Ti5Rh4Pd (P4/mmm)

The starting structure is a calculated one from the Alexandria database (agm003638661).

How was it computed?
Our DFT code relaxed the cell in r2SCAN, with our DFT code's soft PAW datasets, plane waves to 500 eV, Gaussian smearing of 0.1 eV. That geometry also served for the hybrid HSE06 (our DFT code). A copy was also relaxed with PBEsol (our DFT code) and the machine-learned potential PET-MAD-S 1.6.

Computing times, on virtual CPUs of a shared AMD EPYC server
Method | k-points | One run
r2SCAN (our DFT code) | 12×12×2 | 60 s on 1 CPU
r2SCAN (VASP) | 12×12×2 | not given
PBEsol (our DFT code) | 12×12×2 | 40 s on 1 CPU
r2SCAN+D3(BJ) (our DFT code) | 12×12×2 | 56 s on 1 CPU
HSE06 (our DFT code) | 11×11×2 | 35 s on 8 CPUs
HISS (our DFT code) | 11×11×2 | 51 s on 8 CPUs
PET-MAD-S 1.6 | n/a | under 1 s on 1 CPU
One run is the wall time to compute the 10-atom cell from scratch, at fixed geometry with those k-points, plus any analysis of its bands, orbitals and charges, which differs between methods.

HSE06 tends to make a metal's bands too wide and its moments too large, so a GGA is often nearer to measurement. The density of states is a broadened average over interpolated bands, and can be 20% or more from the value at the Fermi level itself.

Where are the atoms?
The crystal is tetragonal (P4/mmm). Its primitive cell in fractional coordinates:
a, b, c = 2.942, 2.942, 17.209 Å; α, β, γ = 90°, 90°, 90°
Ti 0 0 0
Ti 0 0 0.1975
Ti 0 0 0.8025
Ti 0 0 0.3935
Ti 0 0 0.6065
Rh 0.5 0.5 0.1037
Rh 0.5 0.5 0.8963
Rh 0.5 0.5 0.2931
Rh 0.5 0.5 0.7069
Pd 0.5 0.5 0.5

What is known of its stability?
At 0 K, PBEsol finds no imaginary vibration at the zone centre, though PET-MAD-S 1.6 finds it unstable, with imaginary vibration in a supercell of 40 atoms (down to 80i cm⁻¹).

What does the calculation predict?
Property | r2SCAN | HSE06 | PBEsol | PET-MAD-S 1.6
Formation energy (eV/atom) | −0.743 | n/a | −0.706 | −0.743
Volume per atom (Å³) | 14.90 | n/a | 14.59 | 14.97
Bulk modulus (GPa) | n/a | n/a | 199 | 159
Density of states at E_F (states/eV per atom) | 1.12 | 0.67 | 1.23 | n/a
Shear modulus (GPa) | n/a | n/a | 52 | 37
Debye temperature from elasticity (K) | n/a | n/a | 336 | 288

It has no band gap in r2SCAN, and the states at the Fermi level are mainly Ti d. It has none in HSE06 or HISS either.